Relaxed structures: TaNb2C3

Films of TaNb2C3 with (001) faces were cut to different thicknesses. Each has the bulk's composition, and bare surfaces. The in-plane lattice was held at the bulk's, and all atoms relaxed.

The (001) surface of TaNb2C3 (I4/mmm), 13.4 Å film, relaxed in PBE (VASP):
12
Lattice="3.1675 0 0 0 3.1675 0 0 0 24.2778" pbc="T T F"
C 1.584 1.584 6.503
Nb 0 0 6.679
C 0 0 8.759
Ta 1.584 1.584 8.818
Nb 0 0 11.001
C 1.584 1.584 11.036
C 0 0 13.242
Nb 1.584 1.584 13.276
Ta 0 0 15.46
C 1.584 1.584 15.519
Nb 1.584 1.584 17.599
C 0 0 17.775
